Relaxed structures: ZnIn4SiN6

In ZnIn4SiN6, every Si atom was replaced by Ge or Sn. Each began in the structure of ZnIn4SiN6, and the atoms and the lattice relaxed within its symmetry.

ZnIn4GeN6 (Cm), held on the lattice of ZnIn4SiN6, relaxed in PBE (VASP):
{"group": "Cm", "cell": {"a": 5.913, "b": 10.296, "c": 5.531, "beta": 90.05}, "sites": [["Ge", "2a", 0.1615, 0.5, 0.5077], ["In", "4b", 0.1723, 0.1626, 0.5052], ["In", "4b", 0.3267, 0.3369, 0.0163], ["N", "2a", 0.1528, 0.5, 0.1714], ["N", "2a", 0.3696, 0, 0.6409], ["N", "4b", 0.1725, 0.1596, 0.1187], ["N", "4b", 0.3166, 0.3504, 0.621], ["Zn", "2a", 0.3399, 0, 0.0136]]}
